Crystal record: LiFeSi2O6 (C2/c)

The starting structure is Materials Project mp-510708.

VASP relaxed the atoms and the lattice in PBE+U, with PBE PAW potentials (Li_sv, O, Si, Fe_pv), a 520 eV cutoff, Gaussian smearing of 0.05 eV, U = 5.3 eV on Fe d and 4×4×5 k-points along the computed cell's own vectors. r2SCAN was run once at that geometry, with no U, from the same starting spins. The spins are collinear and spin–orbit coupling is left out, so no moment has an orbital part. An atom's moment is the part within a sphere round it, so the atoms' moments needn't add up to the cell's. In a test, such moments on V to Ni lay typically 0.2 to 0.4 μB from measured ordered moments. In a test, a search of spin orders like the one below ended with antiparallel spins for three in four known antiferromagnets, and with parallel ones for seven in eight ferromagnets.

Computing times, on virtual CPUs of a shared Intel Xeon server
Method | k-points | Work | Runs | Total CPU time
PBE+U (VASP) | 4×4×5 | 1 cell of 20 atoms, relaxed | 5 | 56 min
r2SCAN (VASP) | 4×4×5 | 1 cell of 20 atoms, fixed geometry | 1 | 30 min
A total includes any relaxation, mostly from another method's geometry, and further runs for band edges, spin states, other properties or references, whose cells and meshes can differ.

The PBE+U formation energy is against the pure elements, each relaxed by the same method but with no U on Fe. It includes the fitted corrections of Wang et al. (2021) that the Materials Project uses: −0.687 eV for each O and −2.256 eV for each Fe. In a test on known compounds, such values lay typically 0.05 eV per atom from measured enthalpies, and over 0.18 in one case of ten. It doesn't show whether the crystal is stable against other compounds.

The crystal is monoclinic (C2/c). Its 20-atom cell in POSCAR format:
LiFeSi2O6
1.0
4.8987 -4.4081 0.0032
4.8987 4.4081 0.0032
-1.893 0 5.0147
Li O Si Fe
2 12 4 2
Direct
0.2488 0.7512 0.75
0.7512 0.2488 0.25
0.0315 0.2009 0.1488
0.6439 0.6464 0.4464
0.3536 0.3561 0.0536
0.3561 0.3536 0.5536
0.6464 0.6439 0.9464
0.3745 0.8868 0.1671
0.9685 0.7991 0.8512
0.2009 0.0315 0.6488
0.1132 0.6255 0.3329
0.6255 0.1132 0.8329
0.8868 0.3745 0.6671
0.7991 0.9685 0.3512
0.386 0.2079 0.7673
0.614 0.7921 0.2327
0.2079 0.386 0.2673
0.7921 0.614 0.7327
0.8963 0.1037 0.75
0.1037 0.8963 0.25

Spin moments in μB, in the same order of atoms:
PBE+U: 0.00 0.00 0.02 0.00 0.00 0.00 0.00 −0.11 −0.02 −0.02 −0.11 0.11 0.11 0.02 0.01 −0.01 −0.01 0.01 4.34 −4.34
r2SCAN: 0.00 0.00 0.03 0.00 0.00 0.00 0.00 −0.14 −0.03 −0.03 −0.14 0.14 0.14 0.03 0.01 −0.01 −0.01 0.01 4.18 −4.18

Net spin moment of the 20-atom cell: PBE+U gives 0.00 μB, r2SCAN gives 0.00 μB
Formation energy: PBE+U gives −2.765 eV/atom
Volume: PBE+U gives 10.83 Å³ per atom

In PBE+U the state given has antiparallel spins that cancel, and a gap at the computed k-points. Its spins started with sizes of 5 μB on Fe. The crystal was first relaxed from a start with parallel spins, and one other pattern of signs was then tried at that geometry. That lay 8 meV per atom of Fe below the first state, so it was relaxed in its turn and is the one given. The first had parallel spins, with a net moment of 10.00 μB for this cell. So small a difference leaves the true order open. The relaxation kept the symmetry of the atoms and their starting spins. Any distortions of under 0.02 Å were then averaged out.